Relaxed structures: LiAlO2

Hydrostatic pressure was applied to LiAlO2. The atoms and the lattice relaxed at each pressure.

LiAlO2 (R-3m), relaxed in PBE+D4 (VASP):
{"group": "R-3m", "cell": {"a": 2.806, "c": 14.149}, "sites": [["Al", "3b", 0, 0, 0.5], ["Li", "3a", 0, 0, 0], ["O", "6c", 0, 0, 0.2393]]}

LiAlO2 (R-3m), relaxed in rSCAN (VASP):
{"group": "R-3m", "cell": {"a": 2.791, "c": 14.11}, "sites": [["Al", "3b", 0, 0, 0.5], ["Li", "3a", 0, 0, 0], ["O", "6c", 0, 0, 0.2386]]}

LiAlO2 (R-3m), at 1.5 GPa, relaxed in PBEsol (Quantum ESPRESSO):
{"group": "R-3m", "cell": {"a": 2.798, "c": 14.126}, "sites": [["Al", "3b", 0, 0, 0.5], ["Li", "3a", 0, 0, 0], ["O", "6c", 0, 0, 0.2392]]}

LiAlO2 (R-3m), at 1.5 GPa, relaxed in PBE+D4 (VASP):
{"group": "R-3m", "cell": {"a": 2.799, "c": 14.079}, "sites": [["Al", "3b", 0, 0, 0.5], ["Li", "3a", 0, 0, 0], ["O", "6c", 0, 0, 0.2396]]}

LiAlO2 (R-3m), at 1.5 GPa, relaxed in rSCAN (VASP):
{"group": "R-3m", "cell": {"a": 2.784, "c": 14.047}, "sites": [["Al", "3b", 0, 0, 0.5], ["Li", "3a", 0, 0, 0], ["O", "6c", 0, 0, 0.2389]]}

LiAlO2 (R-3m), at 1.5 GPa, relaxed in PBE (CP2K):
{"group": "R-3m", "cell": {"a": 2.816, "c": 14.28}, "sites": [["Al", "3b", 0, 0, 0.5], ["Li", "3a", 0, 0, 0], ["O", "6c", 0, 0, 0.2386]]}

LiAlO2 (R-3m), at 3 GPa, relaxed in PBEsol (Quantum ESPRESSO):
{"group": "R-3m", "cell": {"a": 2.791, "c": 14.057}, "sites": [["Al", "3b", 0, 0, 0.5], ["Li", "3a", 0, 0, 0], ["O", "6c", 0, 0, 0.2395]]}

LiAlO2 (R-3m), at 3 GPa, relaxed in PBE+D4 (VASP):
{"group": "R-3m", "cell": {"a": 2.792, "c": 14.013}, "sites": [["Al", "3b", 0, 0, 0.5], ["Li", "3a", 0, 0, 0], ["O", "6c", 0, 0, 0.2399]]}

LiAlO2 (R-3m), at 3 GPa, relaxed in rSCAN (VASP):
{"group": "R-3m", "cell": {"a": 2.777, "c": 13.987}, "sites": [["Al", "3b", 0, 0, 0.5], ["Li", "3a", 0, 0, 0], ["O", "6c", 0, 0, 0.2391]]}

LiAlO2 (R-3m), at 4.5 GPa, relaxed in PBEsol (Quantum ESPRESSO):
{"group": "R-3m", "cell": {"a": 2.784, "c": 13.992}, "sites": [["Al", "3b", 0, 0, 0.5], ["Li", "3a", 0, 0, 0], ["O", "6c", 0, 0, 0.2398]]}

LiAlO2 (R-3m), at 4.5 GPa, relaxed in PBE+D4 (VASP):
{"group": "R-3m", "cell": {"a": 2.785, "c": 13.95}, "sites": [["Al", "3b", 0, 0, 0.5], ["Li", "3a", 0, 0, 0], ["O", "6c", 0, 0, 0.2402]]}

LiAlO2 (R-3m), at 4.5 GPa, relaxed in rSCAN (VASP):
{"group": "R-3m", "cell": {"a": 2.771, "c": 13.928}, "sites": [["Al", "3b", 0, 0, 0.5], ["Li", "3a", 0, 0, 0], ["O", "6c", 0, 0, 0.2394]]}

LiAlO2 (R-3m), at 4.5 GPa, relaxed in PBE (CP2K):
{"group": "R-3m", "cell": {"a": 2.801, "c": 14.14}, "sites": [["Al", "3b", 0, 0, 0.5], ["Li", "3a", 0, 0, 0], ["O", "6c", 0, 0, 0.2392]]}
